Relaxed structures: YAuAgAl

One point defect at a time was put into YAuAgAl: Ag-on-Al antisite; Au-on-Al antisite; Y-on-Au antisite. The perfect cell has 32 atoms. Its lattice was held, and the atoms relaxed.

A neutral Ag-on-Al antisite in YAuAgAl (F-43m), 32-atom cell, relaxed in r2SCAN (VASP):
{"group": "F-43m", "cell": {"a": 13.57}, "sites": [["Ag", "4d", 0.25, 0.25, 0.75], ["Ag", "16e", 0.1228, 0.1228, 0.6228], ["Ag", "16e", 0.1263, 0.1263, 0.1263], ["Al", "4c", 0.25, 0.25, 0.25], ["Al", "24f", 0, 0, 0.2503], ["Au", "16e", 0.1213, 0.1213, 0.8787], ["Au", "16e", 0.1266, 0.1266, 0.3734], ["Y", "4a", 0, 0, 0], ["Y", "4b", 0, 0, 0.5], ["Y", "24g", 0.0024, 0.25, 0.75]]}

A neutral Ag-on-Al antisite in YAuAgAl (F-43m), 32-atom cell, relaxed in PBEsol (VASP):
{"group": "F-43m", "cell": {"a": 13.455}, "sites": [["Ag", "4d", 0.25, 0.25, 0.75], ["Ag", "16e", 0.1229, 0.1229, 0.6229], ["Ag", "16e", 0.1264, 0.1264, 0.1264], ["Al", "4c", 0.25, 0.25, 0.25], ["Al", "24f", 0, 0, 0.2502], ["Au", "16e", 0.1215, 0.1215, 0.8785], ["Au", "16e", 0.1265, 0.1265, 0.3735], ["Y", "4a", 0, 0, 0], ["Y", "4b", 0, 0, 0.5], ["Y", "24g", 0.0028, 0.25, 0.75]]}

A neutral Au-on-Al antisite in YAuAgAl (F-43m), 32-atom cell, relaxed in r2SCAN (VASP):
{"group": "F-43m", "cell": {"a": 13.57}, "sites": [["Ag", "16e", 0.1218, 0.1218, 0.6218], ["Ag", "16e", 0.1274, 0.1274, 0.1274], ["Al", "4c", 0.25, 0.25, 0.25], ["Al", "24f", 0, 0, 0.2503], ["Au", "4d", 0.25, 0.25, 0.75], ["Au", "16e", 0.1199, 0.1199, 0.8801], ["Au", "16e", 0.1275, 0.1275, 0.3725], ["Y", "4a", 0, 0, 0], ["Y", "4b", 0, 0, 0.5], ["Y", "24g", 0.0049, 0.25, 0.75]]}

A neutral Au-on-Al antisite in YAuAgAl (F-43m), 32-atom cell, relaxed in PBEsol (VASP):
{"group": "F-43m", "cell": {"a": 13.455}, "sites": [["Ag", "16e", 0.1221, 0.1221, 0.6221], ["Ag", "16e", 0.1272, 0.1272, 0.1272], ["Al", "4c", 0.25, 0.25, 0.25], ["Al", "24f", 0, 0, 0.2502], ["Au", "4d", 0.25, 0.25, 0.75], ["Au", "16e", 0.1203, 0.1203, 0.8797], ["Au", "16e", 0.1272, 0.1272, 0.3728], ["Y", "4a", 0, 0, 0], ["Y", "4b", 0, 0, 0.5], ["Y", "24g", 0.0049, 0.25, 0.75]]}

A neutral Y-on-Au antisite in YAuAgAl (F-43m), 32-atom cell, relaxed in r2SCAN (VASP):
{"group": "F-43m", "cell": {"a": 13.57}, "sites": [["Ag", "4c", 0.25, 0.25, 0.25], ["Ag", "4d", 0.25, 0.25, 0.75], ["Ag", "24f", 0, 0, 0.2394], ["Al", "16e", 0.1226, 0.1226, 0.3774], ["Al", "16e", 0.1293, 0.1293, 0.8707], ["Au", "4b", 0, 0, 0.5], ["Au", "24g", 0.0052, 0.25, 0.75], ["Y", "4a", 0, 0, 0], ["Y", "16e", 0.1232, 0.1232, 0.6232], ["Y", "16e", 0.1319, 0.1319, 0.1319]]}

A neutral Y-on-Au antisite in YAuAgAl (F-43m), 32-atom cell, relaxed in PBEsol (VASP):
{"group": "F-43m", "cell": {"a": 13.455}, "sites": [["Ag", "4c", 0.25, 0.25, 0.25], ["Ag", "4d", 0.25, 0.25, 0.75], ["Ag", "24f", 0, 0, 0.241], ["Al", "16e", 0.1228, 0.1228, 0.3772], ["Al", "16e", 0.1292, 0.1292, 0.8708], ["Au", "4b", 0, 0, 0.5], ["Au", "24g", 0.004, 0.25, 0.75], ["Y", "4a", 0, 0, 0], ["Y", "16e", 0.1235, 0.1235, 0.6235], ["Y", "16e", 0.1309, 0.1309, 0.1309]]}
